Tetragonal Ti5In4 from first principles

The starting structure is a calculated one from the Alexandria database (agm003292586).

Structure relaxed by r2SCAN in our DFT code. Also run on that structure: the hybrid HSE06 (our DFT code). Relaxed separately: PBEsol (our DFT code) and the machine-learned potential MACE-MPA-0.

Computing times, on virtual CPUs of a shared AMD EPYC server
Method | k-points | One run
r2SCAN (our DFT code) | 10×10×10 | 1.7 min on 1 CPU
r2SCAN (VASP) | 10×10×10 | not given
PBEsol (our DFT code) | 10×10×10 | 68 s on 1 CPU
mBEEF (VASP) | 10×10×10 | not given
r2SCAN (our DFT code, second run) | 10×10×10 | 69 s on 1 CPU
HSE06 (our DFT code) | 10×10×10 | 52 s on 16 CPUs
MACE-MPA-0 | n/a | under 1 s on 1 CPU
One run is the wall time to compute the 9-atom cell from scratch, at fixed geometry with those k-points, plus any analysis of its bands, orbitals and charges, which differs between methods.

HSE06 tends to make a metal's bands too wide and its moments too large, so a GGA is often nearer to measurement. The density of states is a broadened average over interpolated bands, and can be 20% or more from the value at the Fermi level itself.

data_Ti5In4
_symmetry_space_group_name_H-M 'I4/mmm'
_symmetry_Int_Tables_number 139
_cell_length_a 10.199
_cell_length_b 10.199
_cell_length_c 3.283
_cell_angle_alpha 90
_cell_angle_beta 90
_cell_angle_gamma 90
loop_
_atom_site_label
_atom_site_fract_x
_atom_site_fract_y
_atom_site_fract_z
Ti1 0 0 0
Ti2 0 0.3418 0
In1 0.3335 0.3335 0

Property | r2SCAN | HSE06 | PBEsol | MACE-MPA-0
Formation energy (eV/atom) | −0.181 | n/a | −0.153 | −0.053
Volume per atom (Å³) | 18.97 | n/a | 18.52 | 19.35
Density of states at E_F (states/eV per atom) | 0.63 | 0.37 | 0.83 | n/a
Highest phonon at Γ (cm⁻¹) | n/a | n/a | 271 | 213

It has no band gap in r2SCAN, and the states at the Fermi level are mainly Ti d. It has none in HSE06 either.

At 0 K, PBEsol finds a vibration that is very soft or unstable.